Relaxed structures: MgHgZnS3

In MgHgZnS3, every Zn atom was replaced by Be or Cd. Each began in the structure of MgHgZnS3, and the atoms and the lattice relaxed within its symmetry.

MgHgZnS3 (Imm2), relaxed in r2SCAN:
{"group": "Imm2", "cell": {"a": 3.984, "b": 3.995, "c": 17.057}, "sites": [["Hg", "2a", 0, 0, 0.6635], ["Mg", "2a", 0, 0, 0.339], ["S", "2b", 0, 0.5, 0.2574], ["S", "2b", 0, 0.5, 0.5707], ["S", "2b", 0, 0.5, 0.9224], ["Zn", "2a", 0, 0, 0.9968]]}

MgHgZnS3 (Imm2), relaxed in r2SCAN+D3(BJ)-ATM:
{"group": "Imm2", "cell": {"a": 3.968, "b": 3.98, "c": 16.993}, "sites": [["Hg", "2b", 0, 0.5, 0.6636], ["Mg", "2b", 0, 0.5, 0.339], ["S", "2a", 0, 0, 0.2576], ["S", "2a", 0, 0, 0.5707], ["S", "2a", 0, 0, 0.9224], ["Zn", "2b", 0, 0.5, 0.9968]]}

MgHgCdS3 (Imm2), relaxed in r2SCAN+D3(BJ)-ATM:
{"group": "Imm2", "cell": {"a": 4.115, "b": 4.117, "c": 17.247}, "sites": [["Cd", "2b", 0, 0.5, 0.9966], ["Hg", "2b", 0, 0.5, 0.6696], ["Mg", "2b", 0, 0.5, 0.3337], ["S", "2a", 0, 0, 0.2574], ["S", "2a", 0, 0, 0.582], ["S", "2a", 0, 0, 0.9107]]}

MgHgCdS3 (Imm2), held on the lattice of MgHgZnS3, relaxed in r2SCAN:
{"group": "Imm2", "cell": {"a": 3.984, "b": 3.995, "c": 17.056}, "sites": [["Cd", "2b", 0, 0.5, 0.9962], ["Hg", "2b", 0, 0.5, 0.6697], ["Mg", "2b", 0, 0.5, 0.3336], ["S", "2a", 0, 0, 0.258], ["S", "2a", 0, 0, 0.5821], ["S", "2a", 0, 0, 0.9103]]}

MgHgCdS3 (Imm2), held on the lattice of MgHgZnS3, relaxed in PBEsol:
{"group": "Imm2", "cell": {"a": 3.965, "b": 3.978, "c": 16.92}, "sites": [["Cd", "2a", 0, 0, 0.9966], ["Hg", "2a", 0, 0, 0.6693], ["Mg", "2a", 0, 0, 0.3336], ["S", "2b", 0, 0.5, 0.257], ["S", "2b", 0, 0.5, 0.5822], ["S", "2b", 0, 0.5, 0.9113]]}
